Relaxed structures: Cu2ZnGeS2Te2

One point defect at a time was put into Cu2ZnGeS2Te2: Ge vacancy; Zn-on-Ge antisite; Zn-on-Te antisite. The perfect cell has 32 atoms. Its lattice was held, and the atoms relaxed.

Cu2ZnGeS2Te2 (Fmm2), relaxed in PBEsol:
{"group": "Fmm2", "cell": {"a": 7.872, "b": 8.022, "c": 11.222}, "sites": [["Cu", "8b", 0.25, 0.25, 0.4991], ["Ge", "4a", 0, 0, 0.2827], ["S", "8d", 0.241, 0, 0.4051], ["Te", "8c", 0, 0.2459, 0.6421], ["Zn", "4a", 0, 0, 0.7934]]}

A neutral Ge vacancy in Cu2ZnGeS2Te2 (Fmm2), 32-atom cell, relaxed in r2SCAN:
{"group": "Imm2", "cell": {"a": 8.092, "b": 15.85, "c": 11.297}, "sites": [["Cu", "8e", 0.2457, 0.1313, 0.0037], ["Cu", "8e", 0.2496, 0.3871, 0.9952], ["Ge", "2b", 0, 0.5, 0.2207], ["Ge", "4d", 0, 0.2495, 0.7186], ["S", "4d", 0, 0.1287, 0.5997], ["S", "4d", 0, 0.1324, 0.0928], ["S", "4d", 0, 0.3669, 0.5992], ["S", "4d", 0, 0.3849, 0.097], ["Te", "4c", 0.2168, 0, 0.3391], ["Te", "4c", 0.2494, 0, 0.865], ["Te", "8e", 0.2431, 0.2448, 0.3575], ["Zn", "2a", 0, 0, 0.7149], ["Zn", "2b", 0, 0.5, 0.7272], ["Zn", "4d", 0, 0.2521, 0.198]]}

A neutral Ge vacancy in Cu2ZnGeS2Te2 (Fmm2), 32-atom cell, relaxed in PBEsol:
{"group": "Imm2", "cell": {"a": 8.022, "b": 15.743, "c": 11.222}, "sites": [["Cu", "8e", 0.246, 0.1308, 0.0051], ["Cu", "8e", 0.2498, 0.1121, 0.4955], ["Ge", "2b", 0, 0.5, 0.2206], ["Ge", "4d", 0, 0.2493, 0.7188], ["S", "4d", 0, 0.1274, 0.5968], ["S", "4d", 0, 0.1302, 0.0955], ["S", "4d", 0, 0.3685, 0.5982], ["S", "4d", 0, 0.3841, 0.0938], ["Te", "4c", 0.2123, 0, 0.3371], ["Te", "4c", 0.2472, 0, 0.8664], ["Te", "8e", 0.2411, 0.2448, 0.3594], ["Zn", "2a", 0, 0, 0.7132], ["Zn", "2b", 0, 0.5, 0.7254], ["Zn", "4d", 0, 0.2525, 0.1974]]}

A neutral Zn-on-Ge antisite in Cu2ZnGeS2Te2 (Fmm2), 32-atom cell, relaxed in r2SCAN:
{"group": "Imm2", "cell": {"a": 8.092, "b": 15.85, "c": 11.297}, "sites": [["Cu", "8e", 0.2484, 0.3779, 0.0005], ["Cu", "8e", 0.2497, 0.3723, 0.4993], ["Ge", "2b", 0, 0.5, 0.2177], ["Ge", "4d", 0, 0.2513, 0.7172], ["S", "4d", 0, 0.124, 0.0923], ["S", "4d", 0, 0.131, 0.5983], ["S", "4d", 0, 0.3696, 0.5979], ["S", "4d", 0, 0.3803, 0.1007], ["Te", "4c", 0.2435, 0, 0.3553], ["Te", "4c", 0.2484, 0, 0.8597], ["Te", "8e", 0.2452, 0.2471, 0.356], ["Zn", "2a", 0, 0, 0.2053], ["Zn", "2a", 0, 0, 0.7096], ["Zn", "2b", 0, 0.5, 0.7207], ["Zn", "4d", 0, 0.246, 0.2026]]}

A neutral Zn-on-Ge antisite in Cu2ZnGeS2Te2 (Fmm2), 32-atom cell, relaxed in PBEsol:
{"group": "Imm2", "cell": {"a": 8.022, "b": 15.743, "c": 11.222}, "sites": [["Cu", "8e", 0.2485, 0.378, 0.0017], ["Cu", "8e", 0.2493, 0.3724, 0.5], ["Ge", "2b", 0, 0.5, 0.2179], ["Ge", "4d", 0, 0.2512, 0.7174], ["S", "4d", 0, 0.1238, 0.0916], ["S", "4d", 0, 0.1299, 0.5961], ["S", "4d", 0, 0.3711, 0.5963], ["S", "4d", 0, 0.3792, 0.0989], ["Te", "4c", 0.2437, 0, 0.356], ["Te", "4c", 0.2462, 0, 0.8608], ["Te", "8e", 0.2433, 0.2471, 0.3575], ["Zn", "2a", 0, 0, 0.2051], ["Zn", "2a", 0, 0, 0.7079], ["Zn", "2b", 0, 0.5, 0.7186], ["Zn", "4d", 0, 0.2463, 0.2022]]}

A neutral Zn-on-Te antisite in Cu2ZnGeS2Te2 (Fmm2), 32-atom cell, relaxed in r2SCAN:
32
Lattice="0 8.0922 0 7.9252 4.0461 5.6483 7.9252 -4.0461 -5.6483" pbc="T T T"
Te 7.713 -1.957 -4.039
Te 7.908 2.018 -4.006
Ge 11.888 -0.017 -2.478
Ge 7.901 4.073 -2.462
Ge 3.963 -0.293 -2.366
Zn 11.888 4.047 -2.367
Zn 7.856 0.029 -2.304
Zn 3.963 3.881 -2.343
S 9.994 -0.06 -1.14
S 13.781 -0.06 -1.14
S 1.918 4.12 -1.097
S 6.007 4.12 -1.097
S 9.829 4.067 -1.094
S 13.947 4.067 -1.094
S 2.029 0.093 -1.002
S 5.896 0.093 -1.002
Cu 10.038 1.989 -0.161
Cu 13.738 1.989 -0.161
Cu 1.955 6.134 0.02
Cu 5.97 6.134 0.02
Cu 9.94 6.067 0.036
Cu 13.835 6.067 0.036
Cu 1.885 2.128 0.076
Cu 6.04 2.128 0.076
Zn 11.888 1.875 1.469
Te 3.963 2.012 1.587
Te 8.137 2.089 1.61
Te 3.963 6.084 1.617
Te 7.943 6.064 1.642
Te 11.888 5.932 1.67
Ge 7.95 8.119 3.186
Zn 7.994 4.075 3.344

A neutral Zn-on-Te antisite in Cu2ZnGeS2Te2 (Fmm2), 32-atom cell, relaxed in PBEsol:
32
Lattice="0 8.0218 0 7.8715 4.0109 5.6112 7.8715 -4.0109 -5.6112" pbc="T T T"
Te 7.654 -1.926 -4.04
Te 7.848 1.99 -3.991
Ge 11.807 -0.021 -2.472
Ge 3.936 -0.33 -2.361
Ge 7.852 4.049 -2.439
Zn 7.81 0.021 -2.286
Zn 3.936 3.891 -2.315
Zn 11.807 4.016 -2.336
S 9.912 -0.058 -1.118
S 13.702 -0.058 -1.118
S 9.793 4.041 -1.061
S 13.822 4.041 -1.061
S 1.915 4.086 -1.064
S 5.956 4.086 -1.064
S 2.004 0.089 -0.989
S 5.868 0.089 -0.989
Cu 9.971 1.977 -0.179
Cu 13.644 1.977 -0.179
Cu 9.887 6.023 0.04
Cu 13.728 6.023 0.04
Cu 1.935 6.083 0.018
Cu 5.937 6.083 0.018
Cu 1.868 2.106 0.065
Cu 6.003 2.106 0.065
Zn 11.807 1.78 1.452
Te 3.936 1.975 1.549
Te 8.089 2.085 1.572
Te 7.895 6.001 1.621
Te 3.936 6.052 1.588
Te 11.807 5.893 1.674
Ge 7.891 8.059 3.173
Zn 7.933 4.032 3.325
